Relaxed structures: TiC

In TiC, one Ti atom in 16 was replaced by Na, Ag or Cd. All runs used one cell of 32 atoms, in which the atoms and the lattice relaxed.

TiC (Fm-3m), relaxed in r2SCAN+D3(BJ):
{"group": "Fm-3m", "cell": {"a": 4.309}, "sites": [["C", "4b", 0, 0, 0.5], ["Ti", "4a", 0, 0, 0]]}

Na substituting for Ti in TiC (Fm-3m), 1 in 16, relaxed in r2SCAN:
{"group": "Im-3m", "cell": {"a": 8.701}, "sites": [["C", "8c", 0.25, 0.25, 0.25], ["C", "12d", 0, 0.25, 0.5], ["C", "12e", 0, 0, 0.2628], ["Na", "2a", 0, 0, 0], ["Ti", "6b", 0, 0, 0.5], ["Ti", "24h", 0, 0.2496, 0.2496]]}

Na substituting for Ti in TiC (Fm-3m), 1 in 16, relaxed in PBEsol:
{"group": "Im-3m", "cell": {"a": 8.631}, "sites": [["C", "8c", 0.25, 0.25, 0.25], ["C", "12d", 0, 0.25, 0.5], ["C", "12e", 0, 0, 0.2625], ["Na", "2a", 0, 0, 0], ["Ti", "6b", 0, 0, 0.5], ["Ti", "24h", 0, 0.2498, 0.2498]]}

Na substituting for Ti in TiC (Fm-3m), 1 in 16, relaxed in r2SCAN+D3(BJ):
{"group": "Im-3m", "cell": {"a": 8.663}, "sites": [["C", "8c", 0.25, 0.25, 0.25], ["C", "12d", 0, 0.25, 0.5], ["C", "12e", 0, 0, 0.2625], ["Na", "2a", 0, 0, 0], ["Ti", "6b", 0, 0, 0.5], ["Ti", "24h", 0, 0.2495, 0.2495]]}

Na substituting for Ti in TiC (Fm-3m), 1 in 16, relaxed in HSE06:
{"group": "Im-3m", "cell": {"a": 8.656}, "sites": [["C", "8c", 0.25, 0.25, 0.25], ["C", "12d", 0, 0.25, 0.5], ["C", "12e", 0, 0, 0.2629], ["Na", "2a", 0, 0, 0], ["Ti", "6b", 0, 0, 0.5], ["Ti", "24h", 0, 0.2495, 0.2495]]}

Ag substituting for Ti in TiC (Fm-3m), 1 in 16, relaxed in r2SCAN:
{"group": "Im-3m", "cell": {"a": 8.689}, "sites": [["Ag", "2a", 0, 0, 0], ["C", "8c", 0.25, 0.25, 0.25], ["C", "12d", 0, 0.25, 0.5], ["C", "12e", 0, 0, 0.2596], ["Ti", "6b", 0, 0, 0.5], ["Ti", "24h", 0, 0.2501, 0.2501]]}

Ag substituting for Ti in TiC (Fm-3m), 1 in 16, relaxed in PBEsol:
{"group": "Im-3m", "cell": {"a": 8.619}, "sites": [["Ag", "2a", 0, 0, 0], ["C", "8c", 0.25, 0.25, 0.25], ["C", "12d", 0, 0.25, 0.5], ["C", "12e", 0, 0, 0.259], ["Ti", "6b", 0, 0, 0.5], ["Ti", "24h", 0, 0.2502, 0.2502]]}

Ag substituting for Ti in TiC (Fm-3m), 1 in 16, relaxed in r2SCAN+D3(BJ):
{"group": "Im-3m", "cell": {"a": 8.651}, "sites": [["Ag", "2a", 0, 0, 0], ["C", "8c", 0.25, 0.25, 0.25], ["C", "12d", 0, 0.25, 0.5], ["C", "12e", 0, 0, 0.2593], ["Ti", "6b", 0, 0, 0.5], ["Ti", "24h", 0, 0.2501, 0.2501]]}

Ag substituting for Ti in TiC (Fm-3m), 1 in 16, relaxed in HSE06:
{"group": "Im-3m", "cell": {"a": 8.643}, "sites": [["Ag", "2a", 0, 0, 0], ["C", "8c", 0.25, 0.25, 0.25], ["C", "12d", 0, 0.25, 0.5], ["C", "12e", 0, 0, 0.2594], ["Ti", "6b", 0, 0, 0.5], ["Ti", "24h", 0, 0.2501, 0.2501]]}

Cd substituting for Ti in TiC (Fm-3m), 1 in 16, relaxed in r2SCAN:
{"group": "Im-3m", "cell": {"a": 8.714}, "sites": [["C", "8c", 0.25, 0.25, 0.25], ["C", "12d", 0, 0.25, 0.5], ["C", "12e", 0, 0, 0.2629], ["Cd", "2a", 0, 0, 0], ["Ti", "6b", 0, 0, 0.5], ["Ti", "24h", 0, 0.2505, 0.2505]]}

Cd substituting for Ti in TiC (Fm-3m), 1 in 16, relaxed in PBEsol:
{"group": "Im-3m", "cell": {"a": 8.643}, "sites": [["C", "8c", 0.25, 0.25, 0.25], ["C", "12d", 0, 0.25, 0.5], ["C", "12e", 0, 0, 0.2627], ["Cd", "2a", 0, 0, 0], ["Ti", "6b", 0, 0, 0.5], ["Ti", "24h", 0, 0.2505, 0.2505]]}

Cd substituting for Ti in TiC (Fm-3m), 1 in 16, relaxed in r2SCAN+D3(BJ):
{"group": "Im-3m", "cell": {"a": 8.676}, "sites": [["C", "8c", 0.25, 0.25, 0.25], ["C", "12d", 0, 0.25, 0.5], ["C", "12e", 0, 0, 0.2628], ["Cd", "2a", 0, 0, 0], ["Ti", "6b", 0, 0, 0.5], ["Ti", "24h", 0, 0.2505, 0.2505]]}

Cd substituting for Ti in TiC (Fm-3m), 1 in 16, relaxed in HSE06:
{"group": "Im-3m", "cell": {"a": 8.669}, "sites": [["C", "8c", 0.25, 0.25, 0.25], ["C", "12d", 0, 0.25, 0.5], ["C", "12e", 0, 0, 0.2633], ["Cd", "2a", 0, 0, 0], ["Ti", "6b", 0, 0, 0.5], ["Ti", "24h", 0, 0.2504, 0.2504]]}
